Relaxed structures: NaBiHf2O6

In NaBiHf2O6, every Na atom was replaced by Li or K. Each began in the structure of NaBiHf2O6, and the atoms and the lattice relaxed within its symmetry.

NaBiHf2O6 (Fm-3m), unstable to distortion according to a learned potential, relaxed in LDA (VASP):
{"group": "Fm-3m", "cell": {"a": 8.074}, "sites": [["Bi", "4a", 0, 0, 0], ["Hf", "8c", 0.25, 0.25, 0.25], ["Na", "4b", 0, 0, 0.5], ["O", "24d", 0, 0.25, 0.25]]}

NaBiHf2O6 (Fm-3m), unstable to distortion according to a learned potential, relaxed in r2SCAN+rVV10 (VASP):
{"group": "Fm-3m", "cell": {"a": 8.126}, "sites": [["Bi", "4a", 0, 0, 0], ["Hf", "8c", 0.25, 0.25, 0.25], ["Na", "4b", 0, 0, 0.5], ["O", "24d", 0, 0.25, 0.25]]}

LiBiHf2O6 (Fm-3m), unstable to distortion according to a learned potential, relaxed in PBEsol (Quantum ESPRESSO):
{"group": "Fm-3m", "cell": {"a": 8.114}, "sites": [["Bi", "4a", 0, 0, 0], ["Hf", "8c", 0.25, 0.25, 0.25], ["Li", "4b", 0, 0, 0.5], ["O", "24d", 0, 0.25, 0.25]]}

LiBiHf2O6 (Fm-3m), unstable to distortion according to a learned potential, relaxed in LDA (VASP):
{"group": "Fm-3m", "cell": {"a": 8.062}, "sites": [["Bi", "4a", 0, 0, 0], ["Hf", "8c", 0.25, 0.25, 0.25], ["Li", "4b", 0, 0, 0.5], ["O", "24d", 0, 0.25, 0.25]]}

LiBiHf2O6 (Fm-3m), unstable to distortion according to a learned potential, relaxed in r2SCAN+rVV10 (VASP):
{"group": "Fm-3m", "cell": {"a": 8.114}, "sites": [["Bi", "4a", 0, 0, 0], ["Hf", "8c", 0.25, 0.25, 0.25], ["Li", "4b", 0, 0, 0.5], ["O", "24d", 0, 0.25, 0.25]]}

KBiHf2O6 (Fm-3m), unstable to distortion according to a learned potential, relaxed in r2SCAN (VASP):
{"group": "Fm-3m", "cell": {"a": 8.186}, "sites": [["Bi", "4a", 0, 0, 0], ["Hf", "8c", 0.25, 0.25, 0.25], ["K", "4b", 0, 0, 0.5], ["O", "24d", 0, 0.25, 0.25]]}

KBiHf2O6 (Fm-3m), unstable to distortion according to a learned potential, relaxed in PBEsol (Quantum ESPRESSO):
{"group": "Fm-3m", "cell": {"a": 8.166}, "sites": [["Bi", "4a", 0, 0, 0], ["Hf", "8c", 0.25, 0.25, 0.25], ["K", "4b", 0, 0, 0.5], ["O", "24d", 0, 0.25, 0.25]]}

KBiHf2O6 (Fm-3m), unstable to distortion according to a learned potential, relaxed in r2SCAN+rVV10 (VASP):
{"group": "Fm-3m", "cell": {"a": 8.166}, "sites": [["Bi", "4a", 0, 0, 0], ["Hf", "8c", 0.25, 0.25, 0.25], ["K", "4b", 0, 0, 0.5], ["O", "24d", 0, 0.25, 0.25]]}
